Relaxed structures: TiSnS4

In TiSnS4, a fraction x of the Sn atoms was replaced by Hf. Every composition used one cell of 12 atoms with 2 of these sites, and the atoms and the lattice relaxed.

TiSnS4 (F222), relaxed in PBE (GPAW):
{"group": "F222", "cell": {"a": 6.96, "b": 6.967, "c": 12.098}, "sites": [["S", "8g", 0, 0, 0.2094], ["S", "8h", 0.25, 0.25, 0.0536], ["Sn", "4a", 0, 0, 0], ["Ti", "4c", 0.25, 0.25, 0.25]]}

TiHfS4 (F222), relaxed in PBE (GPAW):
{"group": "F222", "cell": {"a": 7.008, "b": 7.017, "c": 10.878}, "sites": [["Hf", "4a", 0, 0, 0], ["S", "8g", 0, 0, 0.2321], ["S", "8h", 0.25, 0.25, 0.0289], ["Ti", "4c", 0.25, 0.25, 0.25]]}
